Crystal record: Nb8Rh (I4/mmm)

The starting structure is a calculated one from the Open Quantum Materials Database.

How was it computed?
r2SCAN: meta-GGA DFT (our DFT code), gave the structure
HSE06: hybrid DFT (our DFT code), relaxed for itself
PBEsol: plane-wave DFT (VASP), relaxed for itself
MACE-MPA-0: machine-learned potential, relaxed for itself

Computing times, on virtual CPUs of a shared AMD EPYC server
Method | k-points | One run
r2SCAN (our DFT code) | 10×10×10 | 87 s on 1 CPU
r2SCAN (VASP) | 10×10×10 | not given
PBEsol (VASP) | 10×10×10 | not given
r2SCAN+D3(BJ) (our DFT code) | 10×10×10 | 66 s on 2 CPUs
HSE06 (our DFT code) | 10×10×10 | 73 s on 16 CPUs
MACE-MPA-0 | n/a | under 1 s on 1 CPU
PBEsol+DMFT (w2dynamics) | 12×12×12 | not given
One run is the wall time to compute the 9-atom cell from scratch, at fixed geometry with those k-points, plus any analysis of its bands, orbitals and charges, which differs between methods. DMFT's k-points and times are for primitive cells, which can have fewer atoms, and one run covers its bands and all the iterations of its loop.

HSE06 tends to make a metal's bands too wide and its moments too large, so a GGA is often nearer to measurement. The density of states is a broadened average over interpolated bands, and can be 20% or more from the value at the Fermi level itself.

Where are the atoms?
The crystal is tetragonal (I4/mmm). Its primitive cell in extended XYZ format, in Å:
9
Lattice="0 0 -3.3042 4.8762 -4.8762 -1.6521 -4.8762 -4.8762 1.6521" pbc="T T T"
Nb -1.603 -1.603 -1.652
Nb -3.273 -3.273 0
Nb 1.603 -1.603 -1.652
Nb 3.273 -3.273 -3.304
Nb -1.656 -4.876 -1.652
Nb 1.656 -4.876 -1.652
Nb 0 -6.532 0
Nb 0 -3.22 0
Rh 0 0 0

What does the calculation predict?
Property | r2SCAN | HSE06 | PBEsol | MACE-MPA-0
Formation energy (eV/atom) | −0.159 | −0.192 | −0.146 | −0.140
Volume per atom (Å³) | 17.46 | 17.25 | 16.96 | 17.65
Bulk modulus (GPa) | n/a | n/a | n/a | 199
Density of states at E_F (states/eV per atom) | 0.84 | 0.71 | 0.82 | n/a

It has no band gap in r2SCAN, and the states at the Fermi level are mainly Nb d. It has none in HSE06 either. Dynamical mean-field theory (PBEsol+DMFT in w2dynamics; U = 3 eV and J = 0.48 eV on Nb d; U = 4.5 eV and J = 0.67 eV on Rh d) describes the paramagnet at 600 K. Such results depend on U and J. The paramagnet is a Fermi liquid. It has a mass enhancement of 1.1 and no large unscreened d moment.

What is known of its stability?
At 0 K, MACE-MPA-0 finds no imaginary vibration in a supercell of 36 atoms.